Relaxed structures: PdNiGeSi

Superlattices of PdNiGeSi and PdCoGeSi were built with (001) interfaces. Each has n planes of Ni and then n of Co, and n was varied. Indices refer to the conventional cell of the ordered crystal (Pm). Each stands free: its atoms and lattice relaxed, so the two kinds of layer share one in-plane lattice. The two pure crystals are given unstrained, in the same structure.

Pd2CoNiGe2Si2 (Pm), 1 + 1 superlattice, relaxed in PBEsol (VASP):
{"group": "Pm", "cell": {"a": 5.435, "b": 3.393, "c": 5.971, "beta": 90.19}, "sites": [["Co", "1a", 0.503, 0, 0.3116], ["Ge", "1b", 0.3337, 0.5, 0.0881], ["Ge", "1b", 0.8056, 0.5, 0.4198], ["Ni", "1b", 0.9952, 0.5, 0.8007], ["Pd", "1a", 0.0088, 0, 0.1826], ["Pd", "1b", 0.4879, 0.5, 0.6933], ["Si", "1a", 0.18, 0, 0.5771], ["Si", "1a", 0.6858, 0, 0.9267]]}

Pd2CoNiGe2Si2 (Pm), 2 + 2 superlattice, relaxed in PBEsol (VASP):
{"group": "Pm", "cell": {"a": 5.453, "b": 3.372, "c": 11.982, "beta": 90.33}, "sites": [["Co", "1a", 0.5023, 0, 0.1558], ["Co", "1b", 0.998, 0.5, 0.3995], ["Ge", "1b", 0.3283, 0.5, 0.5388], ["Ge", "1b", 0.3322, 0.5, 0.0447], ["Ge", "1b", 0.8094, 0.5, 0.7127], ["Ge", "1b", 0.8095, 0.5, 0.2122], ["Ni", "1a", 0.4976, 0, 0.6576], ["Ni", "1b", 0.9924, 0.5, 0.9029], ["Pd", "1a", 0.007, 0, 0.5928], ["Pd", "1a", 0.0076, 0, 0.0916], ["Pd", "1b", 0.4857, 0.5, 0.8466], ["Pd", "1b", 0.488, 0.5, 0.3457], ["Si", "1a", 0.1725, 0, 0.7916], ["Si", "1a", 0.1753, 0, 0.2895], ["Si", "1a", 0.6832, 0, 0.9651], ["Si", "1a", 0.7108, 0, 0.4528]]}

PdCoGeSi (Pm), relaxed in PBEsol (VASP):
{"group": "Pm", "cell": {"a": 5.455, "b": 3.293, "c": 6.057, "beta": 90.2}, "sites": [["Co", "1a", 0.5013, 0, 0.3088], ["Co", "1b", 0.9949, 0.5, 0.7999], ["Ge", "1b", 0.3305, 0.5, 0.0787], ["Ge", "1b", 0.8071, 0.5, 0.4298], ["Pd", "1a", 0.0077, 0, 0.1874], ["Pd", "1b", 0.4867, 0.5, 0.6936], ["Si", "1a", 0.1736, 0, 0.5771], ["Si", "1a", 0.6982, 0, 0.9247]]}
